Relaxed structures: Sn2GeSi

One point defect at a time was put into Sn2GeSi: Ge vacancy; Sn vacancy (next to 1 Ge and 3 Sn). The perfect cell has 32 atoms. Its lattice was held, and the atoms relaxed.

A neutral Ge vacancy in Sn2GeSi (P63mc), 32-atom cell, relaxed in r2SCAN:
{"group": "P3m1", "cell": {"a": 8.514, "c": 14.274}, "sites": [["Ge", "1a", 0, 0, 0.9067], ["Ge", "3d", 0.0031, 0.5015, 0.4086], ["Ge", "3d", 0.5003, 0.0007, 0.8972], ["Si", "1b", "1/3", "2/3", 0.8501], ["Si", "1c", "2/3", "1/3", 0.3571], ["Si", "3d", 0.1693, 0.3386, 0.3628], ["Si", "3d", 0.3279, 0.1639, 0.849], ["Sn", "1a", 0, 0, 0.0924], ["Sn", "1a", 0, 0, 0.4373], ["Sn", "1b", "1/3", "2/3", 0.666], ["Sn", "1c", "2/3", "1/3", 0.1731], ["Sn", "3d", 0.002, 0.501, 0.0849], ["Sn", "3d", 0.168, 0.336, 0.1783], ["Sn", "3d", 0.2551, 0.1275, 0.6633], ["Sn", "3d", 0.5102, 0.0204, 0.5958]]}

A neutral Ge vacancy in Sn2GeSi (P63mc), 32-atom cell, relaxed in PBEsol:
{"group": "P3m1", "cell": {"a": 8.449, "c": 14.286}, "sites": [["Ge", "1a", 0, 0, 0.9056], ["Ge", "3d", 0.0023, 0.5011, 0.4082], ["Ge", "3d", 0.5003, 0.0006, 0.8962], ["Si", "1b", "1/3", "2/3", 0.8492], ["Si", "1c", "2/3", "1/3", 0.3572], ["Si", "3d", 0.1681, 0.3362, 0.3645], ["Si", "3d", 0.328, 0.164, 0.8484], ["Sn", "1a", 0, 0, 0.0914], ["Sn", "1a", 0, 0, 0.4429], ["Sn", "1b", "1/3", "2/3", 0.6652], ["Sn", "1c", "2/3", "1/3", 0.1733], ["Sn", "3d", 0.003, 0.5015, 0.084], ["Sn", "3d", 0.1678, 0.3355, 0.18], ["Sn", "3d", 0.2501, 0.125, 0.663], ["Sn", "3d", 0.5135, 0.0271, 0.595]]}

A neutral Sn vacancy (next to 1 Ge and 3 Sn) in Sn2GeSi (P63mc), 32-atom cell, relaxed in r2SCAN:
{"group": "P3m1", "cell": {"a": 8.514, "c": 14.274}, "sites": [["Ge", "1a", 0, 0, 0.4247], ["Ge", "1a", 0, 0, 0.9009], ["Ge", "3d", 0.0022, 0.5011, 0.4016], ["Ge", "3d", 0.5003, 0.0006, 0.8919], ["Si", "1b", "1/3", "2/3", 0.8449], ["Si", "1c", "2/3", "1/3", 0.352], ["Si", "3d", 0.1629, 0.3257, 0.3574], ["Si", "3d", 0.3279, 0.1639, 0.8434], ["Sn", "1a", 0, 0, 0.086], ["Sn", "1b", "1/3", "2/3", 0.661], ["Sn", "1c", "2/3", "1/3", 0.1679], ["Sn", "3d", 0.002, 0.501, 0.0796], ["Sn", "3d", 0.1675, 0.3351, 0.1727], ["Sn", "3d", 0.2572, 0.1286, 0.6582], ["Sn", "3d", 0.5096, 0.0191, 0.5887]]}

A neutral Sn vacancy (next to 1 Ge and 3 Sn) in Sn2GeSi (P63mc), 32-atom cell, relaxed in PBEsol:
{"group": "P3m1", "cell": {"a": 8.449, "c": 14.286}, "sites": [["Ge", "1a", 0, 0, 0.4295], ["Ge", "1a", 0, 0, 0.9], ["Ge", "3d", 0.0018, 0.5009, 0.4016], ["Ge", "3d", 0.5003, 0.0006, 0.8907], ["Si", "1b", "1/3", "2/3", 0.8439], ["Si", "1c", "2/3", "1/3", 0.3519], ["Si", "3d", 0.1621, 0.3242, 0.3595], ["Si", "3d", 0.3277, 0.1638, 0.8424], ["Sn", "1a", 0, 0, 0.0853], ["Sn", "1b", "1/3", "2/3", 0.66], ["Sn", "1c", "2/3", "1/3", 0.168], ["Sn", "3d", 0.003, 0.5015, 0.0787], ["Sn", "3d", 0.1674, 0.3348, 0.1746], ["Sn", "3d", 0.2506, 0.1253, 0.6574], ["Sn", "3d", 0.5133, 0.0267, 0.5883]]}
